Relaxed structures from a DFT study of Ni on W's site in WSe2 (P63/mmc)

They can include metastable forms and reference structures, such as a clean host or a free molecule. Learned potentials proposed many of the starting structures, and made any amorphous part.

A periodic cell (NiSe76W37, charge -2), relaxed in r2SCAN+rVV10:
114
Lattice="-11.5501 -8.5737 0 -13.2001 5.7158 0 -6.6001 0 -13.1509" pbc="T T T"
Se -26.381 -1.916 -11.555
Se -9.934 -1.917 -11.552
Se -11.567 0.949 -11.556
Se -16.471 3.795 -11.551
Se -16.478 -7.601 -11.471
Se -24.746 -4.761 -11.518
Se -18.155 -4.825 -11.471
Se -21.458 -4.729 -11.532
Se -14.846 -4.736 -11.529
Se -23.096 -1.886 -11.522
Se -19.798 -1.905 -11.525
Se -16.508 -1.91 -11.533
Se -13.209 -1.892 -11.52
Se -24.753 0.955 -11.52
Se -21.449 0.965 -11.529
Se -18.154 0.955 -11.519
Se -14.852 0.954 -11.526
Se -8.257 0.985 -11.464
Se -19.805 3.838 -11.505
Ni -18.145 -7.349 -9.88
W -14.74 -6.615 -9.864
W -26.404 -3.811 -9.864
W -23.096 -3.793 -9.861
W -19.846 -3.795 -9.854
W -16.464 -3.789 -9.856
W -13.204 -3.798 -9.861
W -24.76 -0.962 -9.862
W -18.148 -0.958 -9.86
W -8.346 -0.967 -9.869
W -21.44 -0.929 -9.861
W -14.871 -0.941 -9.862
W -11.55 -0.945 -9.864
W -23.103 1.915 -9.863
W -19.805 1.912 -9.864
W -16.495 1.913 -9.863
W -13.193 1.892 -9.863
W -10.005 1.966 -9.864
W -18.062 4.745 -9.868
Se -16.492 -7.592 -8.273
Se -8.245 0.996 -8.284
Se -18.152 -4.797 -8.218
Se -11.551 -4.76 -8.204
Se -21.463 -4.732 -8.187
Se -14.842 -4.739 -8.192
Se -26.383 -1.916 -8.171
Se -23.096 -1.886 -8.201
Se -19.799 -1.9 -8.193
Se -16.505 -1.905 -8.186
Se -13.208 -1.89 -8.205
Se -9.93 -1.912 -8.178
Se -11.565 0.949 -8.172
Se -21.448 0.968 -8.197
Se -18.154 0.959 -8.206
Se -14.852 0.956 -8.199
Se -19.805 3.842 -8.229
Se -16.475 3.799 -8.178
Se -13.198 3.812 -8.207
Se -18.149 -6.668 -4.958
Se -14.85 -6.667 -4.952
Se -23.101 -3.809 -4.951
Se -19.799 -3.812 -4.96
Se -16.501 -3.813 -4.961
Se -13.199 -3.811 -4.951
Se -21.452 -0.953 -4.951
Se -18.151 -0.953 -4.955
Se -14.848 -0.954 -4.951
Se -8.251 -0.952 -4.955
Se -4.949 -0.95 -4.956
Se -19.802 1.905 -4.953
Se -16.499 1.905 -4.951
Se -9.897 1.905 -4.954
Se -11.55 -6.666 -4.949
Se -9.902 -3.811 -4.949
Se -11.551 -0.955 -4.949
Se -13.2 1.907 -4.95
Se -14.848 4.764 -4.949
W -13.199 -7.62 -3.286
W -21.449 -4.762 -3.288
W -18.149 -4.762 -3.293
W -14.85 -4.76 -3.287
W -11.55 -4.762 -3.282
W -8.251 -4.763 -3.287
W -23.101 -1.905 -3.285
W -19.8 -1.907 -3.29
W -16.501 -1.909 -3.291
W -13.199 -1.909 -3.283
W -9.899 -1.907 -3.285
W -6.599 -1.904 -3.29
W -18.15 0.953 -3.289
W -14.848 0.953 -3.286
W -11.549 0.953 -3.288
W -8.247 0.952 -3.29
W -4.95 0.954 -3.289
W -16.499 3.812 -3.288
W -13.199 3.811 -3.284
Se -14.849 -6.667 -1.623
Se -11.55 -6.667 -1.617
Se -23.098 -3.809 -1.62
Se -19.798 -3.811 -1.626
Se -16.501 -3.81 -1.624
Se -13.198 -3.813 -1.614
Se -9.902 -3.812 -1.615
Se -6.6 -3.81 -1.624
Se -21.45 -0.954 -1.621
Se -18.149 -0.954 -1.626
Se -14.852 -0.955 -1.624
Se -11.549 -0.953 -1.62
Se -8.248 -0.953 -1.624
Se -4.951 -0.952 -1.625
Se -16.5 1.905 -1.624
Se -13.198 1.905 -1.62
Se -9.898 1.905 -1.626
Se -6.599 1.907 -1.626
Se -14.85 4.766 -1.619

A periodic cell (NiSe36W17), relaxed in r2SCAN+rVV10:
54
Lattice="9.9001 0 0 4.95 8.5737 0 0 0 13.1509" pbc="T T T"
Se 8.288 6.698 1.528
Se 4.974 0.948 1.609
Se 3.29 3.807 1.644
Se 6.615 3.797 1.631
Se 4.946 6.67 1.622
Se 11.552 6.694 1.604
Se 1.652 0.922 1.688
Se 8.301 0.966 1.706
Se 9.879 3.851 1.681
W 3.344 1.86 3.282
W 6.565 1.901 3.299
Ni 10.454 2.235 3.271
W 4.964 4.764 3.288
W 11.532 4.832 3.283
W 8.158 4.908 3.286
W 6.665 7.465 3.283
W 9.887 7.618 3.287
W 13.189 7.572 3.293
Se 1.635 0.927 4.865
Se 8.263 0.948 4.918
Se 3.286 3.804 4.923
Se 9.876 3.837 4.875
Se 4.959 0.946 4.97
Se 6.614 3.804 4.95
Se 4.95 6.669 4.953
Se 8.285 6.699 5.043
Se 11.547 6.686 4.971
Se 3.3 1.905 8.201
Se 6.603 1.904 8.198
Se 9.9 1.904 8.201
Se 4.949 4.761 8.204
Se 8.251 4.761 8.204
Se 11.551 4.762 8.2
Se 6.599 7.623 8.205
Se 9.904 7.625 8.207
Se 13.201 7.624 8.199
W 1.656 0.961 9.864
W 4.959 0.964 9.862
W 8.257 0.958 9.862
W 3.305 3.815 9.863
W 6.607 3.813 9.863
W 9.909 3.815 9.861
W 4.954 6.675 9.862
W 8.257 6.674 9.863
W 11.563 6.673 9.862
Se 3.3 1.905 11.526
Se 6.604 1.903 11.526
Se 9.899 1.905 11.524
Se 4.949 4.761 11.521
Se 8.252 4.761 11.52
Se 11.551 4.762 11.524
Se 6.599 7.622 11.521
Se 9.905 7.622 11.518
Se 13.201 7.623 11.527

A periodic cell (NiSe76W37), relaxed in r2SCAN+rVV10:
114
Lattice="-11.5501 -8.5737 0 -13.2001 5.7158 0 -6.6001 0 -13.1509" pbc="T T T"
Se -26.359 -1.919 -11.553
Se -16.486 -1.852 -11.558
Se -16.48 -7.623 -11.486
Se -24.747 -4.771 -11.526
Se -21.446 -4.788 -11.522
Se -14.853 -4.762 -11.519
Se -18.132 -4.718 -11.493
Se -23.09 -1.918 -11.524
Se -19.791 -1.885 -11.538
Se -13.202 -1.905 -11.528
Se -9.917 -1.922 -11.528
Se -24.754 0.947 -11.531
Se -21.461 0.945 -11.527
Se -11.565 0.944 -11.521
Se -18.16 0.969 -11.52
Se -14.856 0.962 -11.53
Se -19.825 3.808 -11.53
Se -16.492 3.815 -11.544
Se -8.223 0.954 -11.444
W -14.777 -6.716 -9.874
Ni -17.575 -6.321 -9.897
W -26.395 -3.805 -9.865
W -23.092 -3.828 -9.86
W -19.856 -3.769 -9.865
W -13.199 -3.811 -9.866
W -16.501 -3.707 -9.873
W -24.743 -0.958 -9.864
W -21.443 -0.958 -9.863
W -11.56 -0.962 -9.857
W -18.136 -0.945 -9.865
W -14.85 -0.943 -9.863
W -23.116 1.891 -9.861
W -19.822 1.916 -9.86
W -16.499 1.924 -9.864
W -13.215 1.901 -9.861
W -18.163 4.677 -9.867
W -8.281 -0.986 -9.844
W -9.919 1.877 -9.843
Se -16.506 -7.612 -8.28
Se -18.136 -4.747 -8.27
Se -21.446 -4.778 -8.192
Se -14.86 -4.767 -8.224
Se -11.558 -4.772 -8.197
Se -26.369 -1.917 -8.182
Se -23.092 -1.916 -8.201
Se -19.788 -1.887 -8.192
Se -16.49 -1.862 -8.176
Se -13.207 -1.911 -8.196
Se -9.926 -1.933 -8.183
Se -21.461 0.943 -8.196
Se -11.58 0.942 -8.188
Se -8.273 0.924 -8.209
Se -18.157 0.966 -8.206
Se -14.859 0.96 -8.196
Se -19.815 3.804 -8.185
Se -16.492 3.818 -8.187
Se -13.201 3.805 -8.199
Se -18.15 -6.67 -4.953
Se -14.85 -6.67 -4.952
Se -19.798 -3.812 -4.953
Se -16.499 -3.812 -4.952
Se -13.199 -3.812 -4.95
Se -21.451 -0.952 -4.95
Se -18.149 -0.952 -4.951
Se -14.849 -0.952 -4.95
Se -11.549 -0.952 -4.951
Se -8.25 -0.951 -4.955
Se -4.95 -0.95 -4.951
Se -19.801 1.906 -4.951
Se -13.201 1.907 -4.95
Se -9.9 1.904 -4.956
Se -11.55 -6.669 -4.949
Se -23.101 -3.811 -4.95
Se -9.899 -3.811 -4.95
Se -16.5 1.907 -4.95
Se -14.851 4.764 -4.949
W -13.201 -7.621 -3.285
W -21.451 -4.764 -3.289
W -18.149 -4.765 -3.288
W -14.849 -4.766 -3.288
W -11.549 -4.764 -3.286
W -8.25 -4.764 -3.286
W -23.1 -1.905 -3.286
W -19.8 -1.905 -3.289
W -16.499 -1.906 -3.288
W -13.2 -1.906 -3.287
W -9.898 -1.905 -3.289
W -6.601 -1.904 -3.288
W -18.15 0.954 -3.288
W -14.85 0.953 -3.287
W -11.55 0.954 -3.288
W -8.251 0.953 -3.291
W -4.949 0.954 -3.287
W -16.5 3.812 -3.286
W -13.201 3.812 -3.286
Se -14.849 -6.67 -1.62
Se -11.55 -6.669 -1.621
Se -23.1 -3.81 -1.623
Se -19.8 -3.811 -1.627
Se -16.499 -3.813 -1.625
Se -13.199 -3.812 -1.623
Se -9.9 -3.81 -1.623
Se -6.6 -3.81 -1.624
Se -21.449 -0.954 -1.622
Se -18.149 -0.953 -1.626
Se -14.85 -0.953 -1.624
Se -11.549 -0.952 -1.626
Se -8.249 -0.951 -1.626
Se -4.95 -0.951 -1.623
Se -16.5 1.906 -1.624
Se -13.2 1.906 -1.624
Se -9.9 1.906 -1.625
Se -6.601 1.905 -1.625
Se -14.851 4.766 -1.619

A periodic cell (NiSe76W37, charge -1, atomic moments summing to 0.9 μB), relaxed in r2SCAN+rVV10:
114
Lattice="-11.5501 -8.5737 0 -13.2001 5.7158 0 -6.6001 0 -13.1509" pbc="T T T"
Se -19.834 -1.858 -11.554
Se -16.519 -1.874 -11.554
Se -11.608 0.921 -11.552
Se -24.775 -4.777 -11.521
Se -21.471 -4.779 -11.529
Se -14.88 -4.818 -11.497
Se -18.176 -4.693 -11.521
Se -26.425 -1.93 -11.507
Se -23.124 -1.922 -11.528
Se -13.229 -1.934 -11.518
Se -9.94 -1.929 -11.544
Se -24.778 0.928 -11.52
Se -14.869 0.947 -11.524
Se -8.28 0.919 -11.492
Se -21.483 0.951 -11.519
Se -18.168 0.957 -11.517
Se -19.797 3.784 -11.523
Se -16.528 3.807 -11.507
Se -16.605 -7.602 -11.391
Ni -18.736 -6.321 -9.952
W -23.122 -3.826 -9.867
W -13.224 -3.841 -9.854
W -19.821 -3.728 -9.888
W -16.475 -3.734 -9.872
W -8.267 -1.066 -9.864
W -24.761 -0.977 -9.854
W -21.478 -0.958 -9.863
W -18.173 -0.954 -9.866
W -14.877 -0.959 -9.861
W -11.579 -0.966 -9.864
W -9.978 1.839 -9.885
W -23.14 1.899 -9.858
W -19.825 1.898 -9.853
W -16.505 1.895 -9.854
W -13.216 1.889 -9.861
W -14.851 -6.725 -9.813
W -26.415 -3.831 -9.843
W -18.182 4.695 -9.814
Se -18.166 -4.773 -8.305
Se -8.202 0.95 -8.329
Se -21.45 -4.788 -8.233
Se -14.885 -4.79 -8.196
Se -11.574 -4.785 -8.19
Se -26.388 -1.935 -8.171
Se -23.113 -1.929 -8.195
Se -19.826 -1.884 -8.189
Se -16.526 -1.884 -8.179
Se -13.226 -1.925 -8.201
Se -9.939 -1.921 -8.181
Se -21.485 0.942 -8.197
Se -18.167 0.945 -8.198
Se -14.862 0.94 -8.193
Se -11.581 0.927 -8.185
Se -19.822 3.771 -8.164
Se -16.504 3.778 -8.171
Se -13.206 3.791 -8.193
Se -16.469 -7.68 -8.135
Se -18.147 -6.668 -4.952
Se -14.851 -6.669 -4.954
Se -23.099 -3.809 -4.95
Se -11.549 -0.952 -4.951
Se -4.949 -0.952 -4.954
Se -8.248 -0.949 -4.952
Se -9.897 1.907 -4.953
Se -11.549 -6.668 -4.949
Se -19.799 -3.81 -4.949
Se -16.501 -3.812 -4.949
Se -13.201 -3.813 -4.949
Se -9.899 -3.811 -4.948
Se -21.45 -0.953 -4.947
Se -18.152 -0.953 -4.946
Se -14.85 -0.952 -4.949
Se -19.8 1.904 -4.948
Se -16.5 1.906 -4.95
Se -13.2 1.908 -4.95
Se -14.85 4.765 -4.949
W -13.2 -7.619 -3.286
W -21.451 -4.761 -3.285
W -18.15 -4.763 -3.284
W -14.85 -4.765 -3.284
W -11.55 -4.763 -3.284
W -8.25 -4.765 -3.283
W -23.099 -1.906 -3.283
W -19.802 -1.905 -3.282
W -16.5 -1.906 -3.285
W -13.2 -1.905 -3.287
W -9.899 -1.904 -3.287
W -6.598 -1.905 -3.286
W -18.149 0.953 -3.284
W -14.849 0.954 -3.286
W -11.549 0.955 -3.287
W -8.248 0.955 -3.287
W -4.948 0.952 -3.288
W -16.501 3.812 -3.286
W -13.198 3.813 -3.285
Se -14.85 -6.67 -1.619
Se -11.549 -6.668 -1.618
Se -23.099 -3.807 -1.616
Se -19.801 -3.811 -1.619
Se -16.499 -3.812 -1.62
Se -13.2 -3.81 -1.62
Se -9.899 -3.81 -1.621
Se -6.6 -3.811 -1.62
Se -21.452 -0.954 -1.614
Se -18.15 -0.953 -1.619
Se -14.85 -0.952 -1.623
Se -11.549 -0.951 -1.624
Se -8.249 -0.951 -1.624
Se -4.949 -0.952 -1.622
Se -16.499 1.906 -1.622
Se -13.198 1.907 -1.622
Se -9.899 1.907 -1.622
Se -6.598 1.905 -1.622
Se -14.849 4.766 -1.621

A periodic cell (NiSe76W37, charge +1, atomic moments summing to 0.7 μB), relaxed in r2SCAN+rVV10:
114
Lattice="-11.5501 -8.5737 0 -13.2001 5.7158 0 -6.6001 0 -13.1509" pbc="T T T"
Se -9.978 -1.939 -11.576
Se -11.626 0.932 -11.573
Se -19.835 3.783 -11.555
Se -24.8 -4.769 -11.53
Se -21.503 -4.751 -11.547
Se -14.92 -4.782 -11.496
Se -26.434 -1.92 -11.538
Se -23.149 -1.908 -11.529
Se -19.839 -1.882 -11.544
Se -16.547 -1.896 -11.539
Se -13.254 -1.922 -11.529
Se -24.806 0.942 -11.53
Se -21.506 0.94 -11.534
Se -18.193 0.947 -11.522
Se -14.9 0.946 -11.531
Se -8.33 0.913 -11.549
Se -16.524 3.799 -11.549
Se -16.589 -7.624 -11.408
Se -18.218 -4.804 -11.405
W -26.446 -3.817 -9.86
W -23.145 -3.817 -9.869
W -13.249 -3.822 -9.859
W -19.912 -3.741 -9.855
W -24.795 -0.959 -9.862
W -21.493 -0.959 -9.865
W -18.19 -0.958 -9.857
W -14.897 -0.957 -9.864
W -11.589 -0.956 -9.882
W -8.321 -1.03 -9.92
W -23.155 1.903 -9.872
W -19.857 1.901 -9.871
W -16.538 1.91 -9.863
W -13.241 1.891 -9.873
W -10.014 1.911 -9.909
W -18.173 4.66 -9.857
W -14.836 -6.713 -9.838
W -16.548 -3.743 -9.836
Ni -17.784 -6.434 -9.746
Se -8.142 1.037 -8.462
Se -16.502 -7.655 -8.213
Se -21.504 -4.782 -8.205
Se -14.896 -4.769 -8.191
Se -11.593 -4.766 -8.198
Se -18.195 -4.709 -8.207
Se -26.406 -1.928 -8.171
Se -23.142 -1.913 -8.201
Se -19.846 -1.876 -8.171
Se -16.534 -1.867 -8.168
Se -13.236 -1.908 -8.208
Se -9.945 -1.9 -8.205
Se -21.506 0.949 -8.205
Se -14.887 0.949 -8.202
Se -11.588 0.938 -8.205
Se -18.199 0.958 -8.205
Se -19.865 3.803 -8.208
Se -16.522 3.792 -8.169
Se -13.241 3.796 -8.206
Se -18.147 -6.667 -4.952
Se -14.846 -6.667 -4.951
Se -11.547 -6.666 -4.952
Se -23.098 -3.809 -4.951
Se -19.796 -3.809 -4.952
Se -16.496 -3.809 -4.951
Se -13.197 -3.809 -4.951
Se -9.896 -3.808 -4.951
Se -14.846 -0.951 -4.951
Se -11.547 -0.951 -4.952
Se -4.947 -0.95 -4.95
Se -21.448 -0.95 -4.95
Se -8.247 -0.946 -4.955
Se -19.799 1.907 -4.951
Se -16.498 1.907 -4.95
Se -13.197 1.908 -4.951
Se -9.893 1.905 -4.956
Se -18.147 -0.95 -4.95
Se -14.847 4.765 -4.949
W -13.196 -7.619 -3.288
W -21.447 -4.763 -3.291
W -18.146 -4.763 -3.289
W -14.845 -4.761 -3.287
W -11.546 -4.762 -3.289
W -8.247 -4.761 -3.287
W -23.097 -1.903 -3.289
W -19.798 -1.903 -3.288
W -16.497 -1.903 -3.288
W -13.196 -1.904 -3.288
W -9.895 -1.903 -3.29
W -6.599 -1.903 -3.29
W -18.148 0.955 -3.288
W -14.847 0.954 -3.288
W -11.545 0.955 -3.29
W -8.246 0.956 -3.288
W -4.947 0.956 -3.287
W -16.497 3.813 -3.287
W -13.196 3.813 -3.287
Se -14.845 -6.668 -1.624
Se -11.546 -6.666 -1.626
Se -23.095 -3.807 -1.625
Se -19.797 -3.809 -1.628
Se -16.497 -3.809 -1.626
Se -13.194 -3.809 -1.624
Se -9.898 -3.808 -1.624
Se -6.598 -3.808 -1.625
Se -21.448 -0.952 -1.623
Se -18.148 -0.951 -1.626
Se -14.847 -0.951 -1.625
Se -4.949 -0.951 -1.627
Se -11.545 -0.95 -1.627
Se -8.247 -0.95 -1.626
Se -16.497 1.906 -1.626
Se -13.196 1.906 -1.626
Se -9.897 1.908 -1.627
Se -6.597 1.908 -1.625
Se -14.847 4.768 -1.624

A periodic cell (NiSe76W37, charge +1, atomic moments summing to 0.9 μB), relaxed in r2SCAN+rVV10:
114
Lattice="-11.5501 -8.5737 0 -13.2001 5.7158 0 -6.6001 0 -13.1509" pbc="T T T"
Se -18.172 -4.546 -11.715
Se -21.475 -4.775 -11.564
Se -14.876 -4.792 -11.557
Se -19.841 -1.813 -11.591
Se -16.494 -1.81 -11.59
Se -24.761 -4.767 -11.527
Se -26.409 -1.935 -11.534
Se -23.123 -1.892 -11.544
Se -13.21 -1.9 -11.537
Se -9.916 -1.9 -11.523
Se -11.562 0.935 -11.532
Se -24.772 0.953 -11.534
Se -21.472 0.982 -11.53
Se -18.172 0.994 -11.538
Se -14.85 0.972 -11.532
Se -19.817 3.838 -11.473
Se -16.507 3.805 -11.523
Se -16.569 -7.601 -11.372
Se -8.174 1.015 -11.347
W -19.823 -3.741 -9.981
W -16.548 -3.742 -9.995
W -26.41 -3.827 -9.852
W -23.102 -3.801 -9.883
W -13.236 -3.813 -9.885
W -24.774 -0.956 -9.87
W -11.565 -0.96 -9.854
W -21.477 -0.93 -9.881
W -18.166 -0.927 -9.904
W -14.858 -0.938 -9.879
W -23.128 1.904 -9.858
W -16.508 1.902 -9.86
W -13.201 1.903 -9.86
W -14.806 -6.69 -9.846
W -8.318 -0.991 -9.805
W -19.82 1.908 -9.848
W -9.978 1.92 -9.844
W -18.105 4.715 -9.803
Ni -18.127 -7.233 -9.632
Se -18.178 -4.922 -8.478
Se -14.93 -4.754 -8.257
Se -11.594 -4.767 -8.208
Se -21.423 -4.733 -8.241
Se -26.382 -1.925 -8.176
Se -23.111 -1.9 -8.212
Se -19.804 -1.907 -8.244
Se -16.533 -1.916 -8.245
Se -13.234 -1.918 -8.206
Se -9.959 -1.944 -8.159
Se -21.477 0.947 -8.195
Se -18.162 0.94 -8.202
Se -14.855 0.946 -8.199
Se -11.582 0.938 -8.17
Se -8.318 0.902 -8.152
Se -19.816 3.785 -8.16
Se -16.464 3.76 -8.156
Se -13.185 3.811 -8.201
Se -16.426 -7.7 -8.131
Se -18.146 -6.667 -4.956
Se -14.847 -6.667 -4.955
Se -11.548 -6.664 -4.956
Se -23.098 -3.81 -4.955
Se -19.795 -3.812 -4.958
Se -16.502 -3.811 -4.959
Se -13.201 -3.809 -4.958
Se -9.899 -3.81 -4.955
Se -21.448 -0.953 -4.958
Se -18.149 -0.952 -4.957
Se -14.85 -0.951 -4.958
Se -8.247 -0.952 -4.955
Se -4.945 -0.955 -4.952
Se -11.549 -0.95 -4.954
Se -19.798 1.905 -4.955
Se -16.498 1.906 -4.953
Se -13.198 1.909 -4.952
Se -9.898 1.908 -4.954
Se -14.846 4.763 -4.952
W -13.195 -7.619 -3.293
W -21.447 -4.759 -3.292
W -18.147 -4.762 -3.292
W -14.85 -4.76 -3.295
W -11.549 -4.759 -3.292
W -8.247 -4.763 -3.295
W -23.098 -1.903 -3.295
W -19.798 -1.905 -3.295
W -16.499 -1.905 -3.295
W -13.2 -1.903 -3.295
W -9.897 -1.903 -3.293
W -6.597 -1.905 -3.292
W -18.148 0.953 -3.292
W -14.848 0.954 -3.292
W -11.548 0.956 -3.291
W -8.245 0.955 -3.293
W -4.946 0.954 -3.292
W -16.495 3.812 -3.288
W -13.196 3.814 -3.289
Se -14.845 -6.668 -1.63
Se -11.547 -6.664 -1.631
Se -23.096 -3.805 -1.627
Se -19.798 -3.809 -1.63
Se -16.498 -3.809 -1.631
Se -13.202 -3.807 -1.632
Se -9.896 -3.808 -1.632
Se -6.6 -3.811 -1.63
Se -21.449 -0.954 -1.631
Se -18.149 -0.953 -1.631
Se -14.851 -0.952 -1.632
Se -11.549 -0.952 -1.632
Se -8.247 -0.951 -1.631
Se -4.947 -0.952 -1.629
Se -16.498 1.905 -1.628
Se -13.198 1.908 -1.628
Se -9.897 1.908 -1.63
Se -6.596 1.906 -1.629
Se -14.847 4.769 -1.625

A periodic cell (NiSe36W17, charge +1, atomic moments summing to 0.8 μB), relaxed in r2SCAN+rVV10:
54
Lattice="9.9001 0 0 4.95 8.5737 0 0 0 13.1509" pbc="T T T"
Se 4.936 0.928 1.607
Se 4.94 6.616 1.63
Se 8.247 6.702 1.574
Se 11.508 6.695 1.576
Se 8.317 0.945 1.746
Se 3.239 3.762 1.67
Se 6.6 3.788 1.652
Se 9.866 3.875 1.68
Se 1.574 0.931 1.773
W 3.345 1.836 3.32
W 6.538 1.869 3.302
Ni 9.696 2.118 3.264
W 4.921 4.731 3.307
W 8.202 4.877 3.297
W 11.538 4.867 3.301
W 6.599 7.462 3.32
W 13.168 7.483 3.301
W 9.881 7.623 3.307
Se 8.347 0.951 4.837
Se 1.628 0.891 4.917
Se 3.239 3.77 4.948
Se 9.874 3.855 4.899
Se 4.954 0.924 5.013
Se 6.609 3.785 4.952
Se 4.931 6.613 4.988
Se 8.263 6.68 5.042
Se 11.512 6.693 5.029
Se 3.302 1.906 8.221
Se 6.607 1.906 8.221
Se 9.905 1.908 8.222
Se 4.954 4.761 8.224
Se 8.254 4.764 8.224
Se 11.555 4.764 8.223
Se 6.603 7.624 8.224
Se 9.905 7.627 8.228
Se 13.206 7.625 8.223
W 1.658 0.96 9.885
W 4.959 0.964 9.884
W 8.262 0.961 9.885
W 3.308 3.814 9.885
W 6.61 3.814 9.885
W 9.909 3.816 9.884
W 4.96 6.674 9.885
W 8.257 6.676 9.885
W 11.562 6.675 9.884
Se 3.303 1.906 11.548
Se 6.606 1.905 11.549
Se 9.906 1.908 11.548
Se 4.954 4.761 11.545
Se 8.254 4.764 11.545
Se 11.555 4.764 11.545
Se 6.603 7.625 11.546
Se 9.907 7.625 11.541
Se 13.207 7.624 11.546

A periodic cell (NiSe76W37, charge +1, atomic moments summing to 0.7 μB), relaxed in r2SCAN+rVV10:
114
Lattice="-11.5501 -8.5737 0 -13.2001 5.7158 0 -6.6001 0 -13.1509" pbc="T T T"
Se -9.944 -1.939 -11.553
Se -24.763 -4.775 -11.521
Se -21.453 -4.783 -11.525
Se -18.157 -4.759 -11.476
Se -14.854 -4.784 -11.524
Se -26.419 -1.932 -11.531
Se -23.116 -1.924 -11.53
Se -19.815 -1.886 -11.548
Se -16.514 -1.892 -11.549
Se -13.219 -1.924 -11.524
Se -24.762 0.926 -11.525
Se -21.466 0.936 -11.528
Se -18.161 0.944 -11.527
Se -14.864 0.942 -11.527
Se -11.592 0.924 -11.55
Se -8.286 0.915 -11.479
Se -19.809 3.787 -11.525
Se -16.505 3.795 -11.54
Se -16.622 -7.587 -11.369
Ni -18.52 -6.484 -9.904
W -26.425 -3.828 -9.856
W -23.107 -3.825 -9.864
W -19.81 -3.756 -9.872
W -16.45 -3.758 -9.863
W -13.21 -3.834 -9.86
W -8.303 -1.065 -9.865
W -24.764 -0.98 -9.86
W -21.468 -0.97 -9.864
W -18.165 -0.963 -9.864
W -14.871 -0.963 -9.863
W -11.566 -0.966 -9.865
W -23.119 1.887 -9.863
W -19.814 1.885 -9.861
W -16.51 1.895 -9.86
W -13.212 1.886 -9.863
W -9.974 1.858 -9.873
W -14.81 -6.671 -9.841
W -18.138 4.682 -9.846
Se -16.553 -7.617 -8.258
Se -18.153 -4.787 -8.281
Se -8.252 0.923 -8.285
Se -21.444 -4.787 -8.216
Se -14.85 -4.77 -8.186
Se -11.558 -4.788 -8.197
Se -26.399 -1.935 -8.174
Se -23.11 -1.927 -8.196
Se -19.812 -1.895 -8.184
Se -16.516 -1.893 -8.178
Se -13.216 -1.92 -8.202
Se -9.944 -1.937 -8.178
Se -21.467 0.933 -8.198
Se -18.161 0.941 -8.197
Se -14.861 0.939 -8.197
Se -11.581 0.925 -8.183
Se -19.819 3.783 -8.191
Se -16.495 3.782 -8.168
Se -13.206 3.796 -8.201
Se -18.147 -6.667 -4.945
Se -14.85 -6.668 -4.948
Se -11.548 -6.667 -4.949
Se -23.097 -3.81 -4.948
Se -19.796 -3.81 -4.947
Se -16.499 -3.811 -4.946
Se -13.198 -3.809 -4.946
Se -9.897 -3.809 -4.947
Se -21.447 -0.951 -4.947
Se -18.148 -0.951 -4.946
Se -14.848 -0.951 -4.947
Se -11.548 -0.95 -4.946
Se -8.248 -0.948 -4.948
Se -4.947 -0.948 -4.949
Se -19.798 1.907 -4.947
Se -16.498 1.907 -4.947
Se -13.198 1.909 -4.946
Se -9.896 1.907 -4.948
Se -14.847 4.764 -4.946
W -13.197 -7.618 -3.286
W -21.447 -4.76 -3.284
W -18.147 -4.763 -3.282
W -14.847 -4.763 -3.283
W -11.547 -4.762 -3.285
W -8.247 -4.762 -3.284
W -23.097 -1.903 -3.286
W -19.798 -1.903 -3.283
W -16.497 -1.904 -3.283
W -13.197 -1.903 -3.284
W -9.896 -1.903 -3.285
W -6.597 -1.903 -3.286
W -18.147 0.955 -3.284
W -14.847 0.955 -3.284
W -11.547 0.956 -3.283
W -8.246 0.956 -3.283
W -4.947 0.955 -3.283
W -16.497 3.813 -3.285
W -13.196 3.814 -3.283
Se -14.847 -6.668 -1.62
Se -11.547 -6.667 -1.623
Se -23.097 -3.805 -1.619
Se -19.798 -3.809 -1.621
Se -16.496 -3.81 -1.62
Se -13.196 -3.81 -1.62
Se -9.898 -3.81 -1.622
Se -6.597 -3.809 -1.622
Se -21.451 -0.953 -1.62
Se -18.148 -0.951 -1.621
Se -14.848 -0.951 -1.621
Se -11.547 -0.951 -1.622
Se -8.247 -0.951 -1.622
Se -4.948 -0.952 -1.622
Se -16.497 1.907 -1.622
Se -13.198 1.908 -1.621
Se -9.898 1.908 -1.621
Se -6.598 1.907 -1.619
Se -14.848 4.767 -1.621

A periodic cell (NiSe36W17, charge -1, atomic moments summing to 0.9 μB), relaxed in r2SCAN+rVV10:
54
Lattice="9.9001 0 0 4.95 8.5737 0 0 0 13.1509" pbc="T T T"
Se 1.786 0.844 1.454
Se 5.016 0.935 1.583
Se 3.305 3.817 1.618
Se 4.95 6.632 1.593
Se 8.321 6.623 1.583
Se 11.541 6.687 1.568
Se 6.665 3.788 1.679
Se 8.394 0.961 1.835
Se 9.955 3.715 1.823
W 3.349 1.882 3.2
W 6.624 7.564 3.179
W 6.553 1.855 3.337
W 4.963 4.748 3.284
W 8.285 4.844 3.344
W 11.624 4.869 3.316
W 13.17 7.485 3.315
W 9.914 7.628 3.28
Ni 9.393 2.207 3.528
Se 1.439 1.069 4.639
Se 3.306 3.766 4.918
Se 5.005 6.667 4.926
Se 4.877 0.943 4.963
Se 8.191 0.888 4.988
Se 6.613 3.816 4.966
Se 9.908 3.935 5.008
Se 11.524 6.696 5.041
Se 8.224 6.758 4.957
Se 3.304 1.896 8.2
Se 6.607 1.897 8.198
Se 9.912 1.897 8.197
Se 4.959 4.754 8.2
Se 8.258 4.759 8.2
Se 11.562 4.755 8.202
Se 6.608 7.62 8.2
Se 9.906 7.618 8.206
Se 13.211 7.613 8.202
W 1.663 0.95 9.869
W 4.961 0.955 9.866
W 8.265 0.952 9.861
W 3.314 3.806 9.865
W 6.614 3.807 9.863
W 9.913 3.806 9.861
W 4.965 6.665 9.863
W 8.259 6.667 9.866
W 11.564 6.666 9.864
Se 3.309 1.899 11.533
Se 6.613 1.897 11.528
Se 9.908 1.899 11.53
Se 4.962 4.753 11.528
Se 8.26 4.752 11.527
Se 11.558 4.754 11.527
Se 6.608 7.612 11.531
Se 9.909 7.615 11.526
Se 13.211 7.616 11.527
